Relaxed structures: Cd2BiAsS6

The Cd and Bi atoms of Cd2BiAsS6 were arranged in different patterns on the sites that they share. All patterns used one cell of 20 atoms with 6 of these sites, and the atoms and the lattice relaxed.

Cd2BiAsS6 (P-31m), P-31m order with 67% unlike pairs, relaxed in PBE (GPAW):
{"group": "P-31m", "cell": {"a": 6.608, "c": 6.787}, "sites": [["As", "1b", 0, 0, 0.5], ["Bi", "1a", 0, 0, 0], ["Cd", "2d", "1/3", "2/3", 0.5], ["S", "6k", 0, 0.3005, 0.2925]]}

Cd2BiAsS6 (P312), relaxed in PBE (GPAW):
{"group": "P312", "cell": {"a": 6.629, "c": 6.759}, "sites": [["As", "1a", 0, 0, 0], ["Bi", "1c", "1/3", "2/3", 0], ["Cd", "1b", 0, 0, 0.5], ["Cd", "1e", "2/3", "1/3", 0], ["S", "6l", 0.2964, 0.0111, 0.2165]]}

Cd2BiAsS6 (P-31m), P-31m order with 33% unlike pairs, relaxed in PBE (GPAW):
{"group": "P-31m", "cell": {"a": 6.603, "c": 13.513}, "sites": [["As", "1a", 0, 0, 0], ["As", "1b", 0, 0, 0.5], ["Bi", "2d", "1/3", "2/3", 0.5], ["Cd", "2c", "1/3", "2/3", 0], ["Cd", "2e", 0, 0, 0.2433], ["S", "6k", 0, 0.2944, 0.1049], ["S", "6k", 0, 0.2973, 0.6159]]}
